Relaxed structures: Al2B4N5P

In Al2B4N5P, every P atom was replaced by As or Sb. Each began in the structure of Al2B4N5P, and the atoms and the lattice relaxed within its symmetry.

Al2B4N5P (Amm2), unstable to distortion according to a learned potential, relaxed in rev-vdW-DF2 (VASP):
{"group": "Amm2", "cell": {"a": 6.316, "b": 2.642, "c": 15.651}, "sites": [["Al", "2a", 0, 0, 0.6866], ["Al", "2b", 0.5, 0, 0.6214], ["B", "2a", 0, 0, 0.0107], ["B", "2a", 0, 0, 0.3622], ["B", "2b", 0.5, 0, 0.3437], ["B", "2b", 0.5, 0, 0.9721], ["N", "2a", 0, 0, 0.1072], ["N", "2a", 0, 0, 0.4606], ["N", "2a", 0, 0, 0.8137], ["N", "2b", 0.5, 0, 0.5112], ["N", "2b", 0.5, 0, 0.8816], ["P", "2b", 0.5, 0, 0.2288]]}

Al2B4N5As (Amm2), unstable to distortion according to a learned potential, relaxed in rev-vdW-DF2 (VASP):
{"group": "Amm2", "cell": {"a": 6.334, "b": 2.654, "c": 15.943}, "sites": [["Al", "2a", 0, 0, 0.3181], ["Al", "2b", 0.5, 0, 0.3796], ["As", "2b", 0.5, 0, 0.767], ["B", "2a", 0, 0, 0.6405], ["B", "2a", 0, 0, 0.9928], ["B", "2b", 0.5, 0, 0.0248], ["B", "2b", 0.5, 0, 0.649], ["N", "2a", 0, 0, 0.1881], ["N", "2a", 0, 0, 0.5423], ["N", "2a", 0, 0, 0.8969], ["N", "2b", 0.5, 0, 0.1135], ["N", "2b", 0.5, 0, 0.4874]]}

Al2B4N5Sb (Amm2), unstable to distortion according to a learned potential, relaxed in rev-vdW-DF2 (VASP):
{"group": "Amm2", "cell": {"a": 5.392, "b": 2.62, "c": 21.397}, "sites": [["Al", "2a", 0, 0, 0.4261], ["Al", "2b", 0.5, 0, 0.3609], ["B", "2a", 0, 0, 0.0481], ["B", "2a", 0, 0, 0.6508], ["B", "2b", 0.5, 0, 0.5841], ["B", "2b", 0.5, 0, 0.9835], ["N", "2a", 0, 0, 0.1833], ["N", "2a", 0, 0, 0.582], ["N", "2a", 0, 0, 0.9823], ["N", "2b", 0.5, 0, 0.0531], ["N", "2b", 0.5, 0, 0.4503], ["Sb", "2b", 0.5, 0, 0.6955]]}
